Relaxed structures: In4PSb3

Biaxial strain was applied to In4PSb3 in the (0001) plane. Positive strain is tensile. The atoms and the rest of the lattice relaxed, so that the only stress is the imposed one.

In4PSb3 (P3m1), -1.6% biaxial strain in the (0001) plane, relaxed in PBEsol (VASP):
{"group": "P3m1", "cell": {"a": 4.416, "c": 14.918}, "sites": [["In", "1a", 0, 0, 0.0093], ["In", "1a", 0, 0, 0.4896], ["In", "1c", "2/3", "1/3", 0.2704], ["In", "1c", "2/3", "1/3", 0.7495], ["P", "1a", 0, 0, 0.3182], ["Sb", "1a", 0, 0, 0.8209], ["Sb", "1c", "2/3", "1/3", 0.0805], ["Sb", "1c", "2/3", "1/3", 0.5615]]}

In4PSb3 (P3m1), -0.8% biaxial strain in the (0001) plane, relaxed in PBEsol (VASP):
{"group": "P3m1", "cell": {"a": 4.452, "c": 14.849}, "sites": [["In", "1a", 0, 0, 0.0099], ["In", "1a", 0, 0, 0.4902], ["In", "1c", "2/3", "1/3", 0.2708], ["In", "1c", "2/3", "1/3", 0.7502], ["P", "1a", 0, 0, 0.3178], ["Sb", "1a", 0, 0, 0.8203], ["Sb", "1c", "2/3", "1/3", 0.0798], ["Sb", "1c", "2/3", "1/3", 0.561]]}

In4PSb3 (P3m1), +0.8% biaxial strain in the (0001) plane, relaxed in PBEsol (VASP):
{"group": "P3m1", "cell": {"a": 4.523, "c": 14.715}, "sites": [["In", "1a", 0, 0, 0.0111], ["In", "1a", 0, 0, 0.4913], ["In", "1b", "1/3", "2/3", 0.2715], ["In", "1b", "1/3", "2/3", 0.7514], ["P", "1a", 0, 0, 0.317], ["Sb", "1a", 0, 0, 0.8192], ["Sb", "1b", "1/3", "2/3", 0.0785], ["Sb", "1b", "1/3", "2/3", 0.5599]]}

In4PSb3 (P3m1), +1.6% biaxial strain in the (0001) plane, relaxed in PBEsol (VASP):
{"group": "P3m1", "cell": {"a": 4.559, "c": 14.652}, "sites": [["In", "1b", "1/3", "2/3", 0.5082], ["In", "1b", "1/3", "2/3", 0.9883], ["In", "1c", "2/3", "1/3", 0.248], ["In", "1c", "2/3", "1/3", 0.7281], ["P", "1b", "1/3", "2/3", 0.6834], ["Sb", "1b", "1/3", "2/3", 0.1813], ["Sb", "1c", "2/3", "1/3", 0.4406], ["Sb", "1c", "2/3", "1/3", 0.9221]]}

In4PSb3 (P3m1), +1.6% biaxial strain in the (0001) plane, other dimensions held, relaxed in PBEsol (VASP):
{"group": "P3m1", "cell": {"a": 4.559, "c": 14.781}, "sites": [["In", "1b", "1/3", "2/3", 0.5084], ["In", "1b", "1/3", "2/3", 0.9888], ["In", "1c", "2/3", "1/3", 0.2484], ["In", "1c", "2/3", "1/3", 0.7285], ["P", "1b", "1/3", "2/3", 0.6827], ["Sb", "1b", "1/3", "2/3", 0.181], ["Sb", "1c", "2/3", "1/3", 0.4402], ["Sb", "1c", "2/3", "1/3", 0.9219]]}
